Relaxed structures: Ga3AlAs4

Shear strain was applied to Ga3AlAs4 between [100] and [010]. The strain is the decrease of the right angle between them, in hundredths of a radian. Indices refer to the conventional cell of the ordered crystal (Amm2). On the cubic axes of the simpler crystal in which Al and Ga aren't told apart, [010] is of the type <110> and [100] is of the type <110>. Only the atoms relaxed in the strained cells.

Ga3AlAs4 (Amm2), +2.25% shear strain between [100] and [010], relaxed in PBEsol (GPAW):
{"group": "C2", "cell": {"a": 8.048, "b": 11.361, "c": 4.027, "beta": 91.29}, "sites": [["Al", "2b", 0, 0.4996, 0.5], ["As", "2a", 0, 0.3756, 0], ["As", "2a", 0, 0.8751, 0], ["As", "4c", 0.2493, 0.6247, 0.4996], ["Ga", "2b", 0, 0.0003, 0.5], ["Ga", "4c", 0.2497, 0.25, 0.0003]]}

Ga3AlAs4 (Amm2), +4.5% shear strain between [100] and [010], relaxed in PBEsol (GPAW):
{"group": "C2", "cell": {"a": 8.05, "b": 11.361, "c": 4.028, "beta": 92.58}, "sites": [["Al", "2b", 0, 0.4996, 0.5], ["As", "2a", 0, 0.3756, 0], ["As", "2a", 0, 0.8751, 0], ["As", "4c", 0.2493, 0.6247, 0.4993], ["Ga", "2b", 0, 0.0003, 0.5], ["Ga", "4c", 0.2497, 0.25, 0.0004]]}

Ga3AlAs4 (Amm2), +6.75% shear strain between [100] and [010], relaxed in PBEsol (GPAW):
{"group": "C2", "cell": {"a": 8.052, "b": 11.361, "c": 4.029, "beta": 93.87}, "sites": [["Al", "2b", 0, 0.4996, 0.5], ["As", "2a", 0, 0.3756, 0], ["As", "2a", 0, 0.8751, 0], ["As", "4c", 0.2492, 0.6247, 0.499], ["Ga", "2b", 0, 0.0003, 0.5], ["Ga", "4c", 0.2498, 0.25, 0.0007]]}
